Tetragonal Sc5Pt4Hg from first principles

Sc5Pt4Hg was built from Sc5Pt4Zn (P4/mmm) by replacing Zn by Hg.

r2SCAN: meta-GGA DFT (VASP), gave the structure
PBEsol: plane-wave DFT (VASP), relaxed for itself
MACE-MPA-0: machine-learned potential, relaxed for itself

Computing times, on virtual CPUs of a shared Intel Xeon server
Method | k-points | One run
r2SCAN (VASP) | 10×10×2 | not given
r2SCAN (GPAW) | 10×10×2 | 10 min on 8 CPUs
PBEsol (VASP) | 10×10×2 | not given
MS-PBEl (VASP) | 10×10×2 | not given
MACE-MPA-0 | n/a | under 1 s on 1 CPU
One run is the wall time to compute the 10-atom cell from scratch, at fixed geometry with those k-points, plus any analysis of its bands, orbitals and charges, which differs between methods.

The density of states is a broadened average over interpolated bands, and can be 20% or more from the value at the Fermi level itself.

The crystal is tetragonal (P4/mmm). Its primitive cell in POSCAR format:
Sc5Pt4Hg
1.0
3.3797 0 0
0 3.3797 0
0 0 16.1635
Sc Hg Pt
5 1 4
Direct
0 0 0
0 0 0.193
0 0 0.807
0 0 0.3856
0 0 0.6144
0.5 0.5 0.5
0.5 0.5 0.0956
0.5 0.5 0.9044
0.5 0.5 0.2898
0.5 0.5 0.7102

Property | Method and value
Formation energy (eV/atom) | r2SCAN gives −1.157, PBEsol gives −1.069, MACE-MPA-0 gives −1.072
Volume per atom (Å³) | r2SCAN gives 18.46, PBEsol gives 17.98, MACE-MPA-0 gives 18.69
Bulk modulus (GPa) | MACE-MPA-0 gives 112
Density of states at E_F (states/eV per atom) | r2SCAN gives 0.55, PBEsol gives 0.63

It has no band gap in r2SCAN, and the states at the Fermi level are mainly Sc d and Pt d.

At 0 K, MACE-MPA-0 finds no imaginary vibration in a supercell of 40 atoms.